Relaxed structures: CsBrF6

Biaxial strain was applied to CsBrF6 in the (11-20) plane. Positive strain is tensile. Indices refer to the conventional cell of the ordered crystal (R-3m). The atoms and the rest of the lattice relaxed, so that the only stress is the imposed one.

CsBrF6 (R-3m), relaxed in HSE06 (our DFT code):
{"group": "R-3m", "cell": {"a": 5.899, "c": 16.12}, "sites": [["Br", "3b", 0, 0, 0.5], ["Cs", "3a", 0, 0, 0], ["F", "18h", 0.0366, 0.5183, 0.0997]]}

CsBrF6 (R-3m), relaxed in SG4 (VASP):
{"group": "R-3m", "cell": {"a": 5.918, "c": 16.095}, "sites": [["Br", "3b", 0, 0, 0.5], ["Cs", "3a", 0, 0, 0], ["F", "18h", 0.0337, 0.5168, 0.0987]]}

CsBrF6 (R-3m), relaxed in r2SCAN+D4 (our DFT code):
{"group": "R-3m", "cell": {"a": 5.729, "c": 15.513}, "sites": [["Br", "3b", 0, 0, 0.5], ["Cs", "3a", 0, 0, 0], ["F", "18h", 0.0237, 0.5119, 0.0969]]}

CsBrF6 (R-3m), relaxed in HISS+SOC (our DFT code):
{"group": "R-3m", "cell": {"a": 5.867, "c": 16.074}, "sites": [["Br", "3b", 0, 0, 0.5], ["Cs", "3a", 0, 0, 0], ["F", "18h", 0.0374, 0.5187, 0.1]]}

CsBrF6 (R-3m), relaxed in LDA (SIESTA):
{"group": "R-3m", "cell": {"a": 5.465, "c": 14.88}, "sites": [["Br", "3b", 0, 0, 0.5], ["Cs", "3a", 0, 0, 0], ["F", "18h", 0.0049, 0.5024, 0.0938]]}

CsBrF6 (R-3m), +0.75% biaxial strain in the (11-20) plane, relaxed in HSE06 (our DFT code):
{"group": "C2/m", "cell": {"a": 10.303, "b": 5.871, "c": 6.42, "beta": 122.34}, "sites": [["Br", "2d", 0, 0.5, 0.5], ["Cs", "2a", 0, 0, 0], ["F", "4i", 0.0777, 0.5, 0.2965], ["F", "8j", 0.1408, 0.2766, 0.6971]]}

CsBrF6 (R-3m), +0.75% biaxial strain in the (11-20) plane, relaxed in PBEsol (our DFT code):
{"group": "C2/m", "cell": {"a": 10.142, "b": 5.778, "c": 6.303, "beta": 122.44}, "sites": [["Br", "2d", 0, 0.5, 0.5], ["Cs", "2a", 0, 0, 0], ["F", "4i", 0.0824, 0.5, 0.2941], ["F", "8j", 0.1442, 0.2704, 0.7049]]}

CsBrF6 (R-3m), +0.75% biaxial strain in the (11-20) plane, relaxed in r2SCAN (our DFT code):
{"group": "C2/m", "cell": {"a": 10.073, "b": 5.741, "c": 6.23, "beta": 122.61}, "sites": [["Br", "2d", 0, 0.5, 0.5], ["Cs", "2a", 0, 0, 0], ["F", "4i", 0.0834, 0.5, 0.2928], ["F", "8j", 0.1453, 0.2687, 0.7071]]}

CsBrF6 (R-3m), +0.75% biaxial strain in the (11-20) plane, relaxed in SG4 (VASP):
{"group": "C2/m", "cell": {"a": 10.329, "b": 5.886, "c": 6.408, "beta": 122.5}, "sites": [["Br", "2d", 0, 0.5, 0.5], ["Cs", "2a", 0, 0, 0], ["F", "4i", 0.0772, 0.5, 0.2918], ["F", "8j", 0.1429, 0.2742, 0.6997]]}

CsBrF6 (R-3m), +0.75% biaxial strain in the (11-20) plane, relaxed in r2SCAN+D4 (our DFT code):
{"group": "C2/m", "cell": {"a": 9.998, "b": 5.698, "c": 6.185, "beta": 122.6}, "sites": [["Br", "2d", 0, 0.5, 0.5], ["Cs", "2a", 0, 0, 0], ["F", "4i", 0.083, 0.5, 0.29], ["F", "8j", 0.1466, 0.2668, 0.7073]]}

CsBrF6 (R-3m), +0.75% biaxial strain in the (11-20) plane, relaxed in HISS+SOC (our DFT code):
{"group": "C2/m", "cell": {"a": 10.24, "b": 5.833, "c": 6.388, "beta": 122.3}, "sites": [["Br", "2d", 0, 0.5, 0.5], ["Cs", "2a", 0, 0, 0], ["F", "4i", 0.0783, 0.5, 0.2981], ["F", "8j", 0.1403, 0.277, 0.697]]}

CsBrF6 (R-3m), +0.75% biaxial strain in the (11-20) plane, relaxed in LDA (SIESTA):
{"group": "C2/m", "cell": {"a": 9.538, "b": 5.43, "c": 5.921, "beta": 122.47}, "sites": [["Br", "2d", 0, 0.5, 0.5], ["Cs", "2a", 0, 0, 0], ["F", "4i", 0.0915, 0.5, 0.2837], ["F", "8j", 0.154, 0.2528, 0.7185]]}

CsBrF6 (R-3m), +1.5% biaxial strain in the (11-20) plane, relaxed in HSE06 (our DFT code):
{"group": "C2/m", "cell": {"a": 10.38, "b": 5.833, "c": 6.467, "beta": 122.34}, "sites": [["Br", "2d", 0, 0.5, 0.5], ["Cs", "2a", 0, 0, 0], ["F", "4i", 0.0786, 0.5, 0.2998], ["F", "8j", 0.1394, 0.2754, 0.6969]]}

CsBrF6 (R-3m), +1.5% biaxial strain in the (11-20) plane, relaxed in PBEsol (our DFT code):
{"group": "C2/m", "cell": {"a": 10.217, "b": 5.748, "c": 6.35, "beta": 122.44}, "sites": [["Br", "2d", 0, 0.5, 0.5], ["Cs", "2a", 0, 0, 0], ["F", "4i", 0.0818, 0.5, 0.2953], ["F", "8j", 0.1431, 0.2694, 0.7037]]}

CsBrF6 (R-3m), +1.5% biaxial strain in the (11-20) plane, relaxed in r2SCAN (our DFT code):
{"group": "C2/m", "cell": {"a": 10.148, "b": 5.712, "c": 6.276, "beta": 122.61}, "sites": [["Br", "2d", 0, 0.5, 0.5], ["Cs", "2a", 0, 0, 0], ["F", "4i", 0.0823, 0.5, 0.2935], ["F", "8j", 0.1445, 0.2678, 0.7056]]}

CsBrF6 (R-3m), +1.5% biaxial strain in the (11-20) plane, relaxed in SG4 (VASP):
{"group": "C2/m", "cell": {"a": 10.406, "b": 5.858, "c": 6.456, "beta": 122.5}, "sites": [["Br", "2d", 0, 0.5, 0.5], ["Cs", "2a", 0, 0, 0], ["F", "4i", 0.0789, 0.5, 0.2963], ["F", "8j", 0.1413, 0.2734, 0.7001]]}

CsBrF6 (R-3m), +1.5% biaxial strain in the (11-20) plane, relaxed in r2SCAN+D4 (our DFT code):
{"group": "C2/m", "cell": {"a": 10.072, "b": 5.67, "c": 6.231, "beta": 122.6}, "sites": [["Br", "2d", 0, 0.5, 0.5], ["Cs", "2a", 0, 0, 0], ["F", "4i", 0.0833, 0.5, 0.2925], ["F", "8j", 0.1454, 0.2661, 0.7069]]}

CsBrF6 (R-3m), +1.5% biaxial strain in the (11-20) plane, relaxed in HISS+SOC (our DFT code):
{"group": "C2/m", "cell": {"a": 10.316, "b": 5.805, "c": 6.435, "beta": 122.3}, "sites": [["Br", "2d", 0, 0.5, 0.5], ["Cs", "2a", 0, 0, 0], ["F", "4i", 0.0782, 0.5, 0.3001], ["F", "8j", 0.1391, 0.2761, 0.6961]]}

CsBrF6 (R-3m), +1.5% biaxial strain in the (11-20) plane, relaxed in LDA (SIESTA):
{"group": "C2/m", "cell": {"a": 9.609, "b": 5.397, "c": 5.965, "beta": 122.47}, "sites": [["Br", "2d", 0, 0.5, 0.5], ["Cs", "2a", 0, 0, 0], ["F", "4i", 0.0928, 0.5, 0.2878], ["F", "8j", 0.1528, 0.2521, 0.719]]}

CsBrF6 (R-3m), +2.25% biaxial strain in the (11-20) plane, relaxed in HSE06 (our DFT code):
{"group": "C2/m", "cell": {"a": 10.456, "b": 5.812, "c": 6.515, "beta": 122.34}, "sites": [["Br", "2d", 0, 0.5, 0.5], ["Cs", "2a", 0, 0, 0], ["F", "4i", 0.0741, 0.5, 0.2957], ["F", "8j", 0.1395, 0.2747, 0.6929]]}

CsBrF6 (R-3m), +2.25% biaxial strain in the (11-20) plane, relaxed in PBEsol (our DFT code):
{"group": "C2/m", "cell": {"a": 10.293, "b": 5.722, "c": 6.397, "beta": 122.44}, "sites": [["Br", "2d", 0, 0.5, 0.5], ["Cs", "2a", 0, 0, 0], ["F", "4i", 0.0799, 0.5, 0.2949], ["F", "8j", 0.1425, 0.2686, 0.7016]]}

CsBrF6 (R-3m), +2.25% biaxial strain in the (11-20) plane, relaxed in r2SCAN (our DFT code):
{"group": "C2/m", "cell": {"a": 10.223, "b": 5.685, "c": 6.323, "beta": 122.61}, "sites": [["Br", "2d", 0, 0.5, 0.5], ["Cs", "2a", 0, 0, 0], ["F", "4i", 0.0815, 0.5, 0.2945], ["F", "8j", 0.1435, 0.267, 0.7043]]}

CsBrF6 (R-3m), +2.25% biaxial strain in the (11-20) plane, relaxed in SG4 (VASP):
{"group": "C2/m", "cell": {"a": 10.483, "b": 5.832, "c": 6.504, "beta": 122.5}, "sites": [["Br", "2d", 0, 0.5, 0.5], ["Cs", "2a", 0, 0, 0], ["F", "4i", 0.0747, 0.5, 0.2926], ["F", "8j", 0.1413, 0.2726, 0.6962]]}

CsBrF6 (R-3m), +2.25% biaxial strain in the (11-20) plane, relaxed in r2SCAN+D4 (our DFT code):
{"group": "C2/m", "cell": {"a": 10.147, "b": 5.645, "c": 6.277, "beta": 122.6}, "sites": [["Br", "2d", 0, 0.5, 0.5], ["Cs", "2a", 0, 0, 0], ["F", "4i", 0.082, 0.5, 0.293], ["F", "8j", 0.1446, 0.2653, 0.7053]]}

CsBrF6 (R-3m), +2.25% biaxial strain in the (11-20) plane, relaxed in HISS+SOC (our DFT code):
{"group": "C2/m", "cell": {"a": 10.392, "b": 5.776, "c": 6.483, "beta": 122.3}, "sites": [["Br", "2d", 0, 0.5, 0.5], ["Cs", "2a", 0, 0, 0], ["F", "4i", 0.0745, 0.5, 0.297], ["F", "8j", 0.139, 0.2751, 0.6926]]}

CsBrF6 (R-3m), +2.25% biaxial strain in the (11-20) plane, relaxed in LDA (SIESTA):
{"group": "C2/m", "cell": {"a": 9.68, "b": 5.368, "c": 6.01, "beta": 122.47}, "sites": [["Br", "2d", 0, 0.5, 0.5], ["Cs", "2a", 0, 0, 0], ["F", "4i", 0.0924, 0.5, 0.2895], ["F", "8j", 0.1518, 0.2514, 0.7182]]}

CsBrF6 (R-3m), +2.25% biaxial strain in the (11-20) plane, other dimensions held, relaxed in HSE06 (our DFT code):
{"group": "C2/m", "cell": {"a": 10.456, "b": 5.904, "c": 6.515, "beta": 122.34}, "sites": [["Br", "2d", 0, 0.5, 0.5], ["Cs", "2a", 0, 0, 0], ["F", "4i", 0.0784, 0.5, 0.3017], ["F", "8j", 0.1383, 0.278, 0.6959]]}

CsBrF6 (R-3m), +2.25% biaxial strain in the (11-20) plane, other dimensions held, relaxed in PBEsol (our DFT code):
{"group": "C2/m", "cell": {"a": 10.293, "b": 5.812, "c": 6.397, "beta": 122.44}, "sites": [["Br", "2d", 0, 0.5, 0.5], ["Cs", "2a", 0, 0, 0], ["F", "4i", 0.0804, 0.5, 0.2957], ["F", "8j", 0.1423, 0.2719, 0.7019]]}

CsBrF6 (R-3m), +2.25% biaxial strain in the (11-20) plane, other dimensions held, relaxed in r2SCAN (our DFT code):
{"group": "C2/m", "cell": {"a": 10.223, "b": 5.772, "c": 6.323, "beta": 122.61}, "sites": [["Br", "2d", 0, 0.5, 0.5], ["Cs", "2a", 0, 0, 0], ["F", "4i", 0.081, 0.5, 0.2939], ["F", "8j", 0.1436, 0.2702, 0.704]]}

CsBrF6 (R-3m), +2.25% biaxial strain in the (11-20) plane, other dimensions held, relaxed in SG4 (VASP):
{"group": "C2/m", "cell": {"a": 10.483, "b": 5.919, "c": 6.504, "beta": 122.5}, "sites": [["Br", "2d", 0, 0.5, 0.5], ["Cs", "2a", 0, 0, 0], ["F", "4i", 0.0793, 0.5, 0.2992], ["F", "8j", 0.1399, 0.2757, 0.6995]]}

CsBrF6 (R-3m), +2.25% biaxial strain in the (11-20) plane, other dimensions held, relaxed in r2SCAN+D4 (our DFT code):
{"group": "C2/m", "cell": {"a": 10.147, "b": 5.729, "c": 6.277, "beta": 122.6}, "sites": [["Br", "2d", 0, 0.5, 0.5], ["Cs", "2a", 0, 0, 0], ["F", "4i", 0.0825, 0.5, 0.2937], ["F", "8j", 0.1444, 0.2684, 0.7057]]}

CsBrF6 (R-3m), +2.25% biaxial strain in the (11-20) plane, other dimensions held, relaxed in HISS+SOC (our DFT code):
{"group": "C2/m", "cell": {"a": 10.392, "b": 5.868, "c": 6.483, "beta": 122.3}, "sites": [["Br", "2d", 0, 0.5, 0.5], ["Cs", "2a", 0, 0, 0], ["F", "4i", 0.0778, 0.5, 0.3017], ["F", "8j", 0.1381, 0.2784, 0.6949]]}

CsBrF6 (R-3m), +2.25% biaxial strain in the (11-20) plane, other dimensions held, relaxed in LDA (SIESTA):
{"group": "C2/m", "cell": {"a": 9.68, "b": 5.466, "c": 6.01, "beta": 122.47}, "sites": [["Br", "2d", 0, 0.5, 0.5], ["Cs", "2a", 0, 0, 0], ["F", "4i", 0.0896, 0.5, 0.2858], ["F", "8j", 0.1521, 0.2548, 0.7163]]}
